Tetragonal K4TaBiSb2O12 from first principles

This crystal was derived from K2TaNbO6 (P4mm; itself made from KNbO3 by substitution) by replacing Nb by Sb, then replacing 50% of the Ta by Bi in an ordered pattern.

Method
The geometry is from PBE (VASP, 520 eV cutoff) under symmetry constraints. Values from the machine-learned potential SevenNet-l3i5 follow a separate relaxation.

Computing times, on virtual CPUs of a shared server
Method | k-points | One run
PBE (VASP) | 6×6×6 | 3 min on 16 CPUs
SevenNet-l3i5 | n/a | 1.6 s on 1 CPU
One run is the wall time to compute the 20-atom cell from scratch, at fixed geometry with those k-points, plus any analysis of its bands, orbitals and charges, which differs between methods.

Structure
{"space_group": "I4/mmm (No. 139)", "abc_angstrom": [5.772, 5.772, 16.283], "angles": [90, 90, 90], "sites": [["O", "8f", 0.25, 0.25, 0.25], ["O", "4e", 0, 0, 0.3703], ["O", "4e", 0, 0, 0.1248], ["O", "8h", 0.242, 0.242, 0], ["K", "8g", 0, 0.5, 0.1275], ["Sb", "4e", 0, 0, 0.248], ["Bi", "2b", 0, 0, 0.5], ["Ta", "2a", 0, 0, 0]]}

Ta has 6 O at 1.98 to 2.03 Å; Bi has 6 O at 2.11 Å; Sb has 6 O at 1.99 to 2.04 Å.

Stability
At 0 K, SevenNet-l3i5 finds no imaginary vibration in a supercell of 80 atoms. Its PBE energy of mixing from K2TaSbO6 and K2BiSbO6 in the P4/mmm structure is +5 meV/atom.

Properties
Method | Formation energy (eV/atom) | Volume per atom (Å³) | Bulk modulus (GPa)
PBE | −1.679 | 13.56 | n/a
SevenNet-l3i5 | −1.686 | 13.62 | 119

It has no band gap in PBE.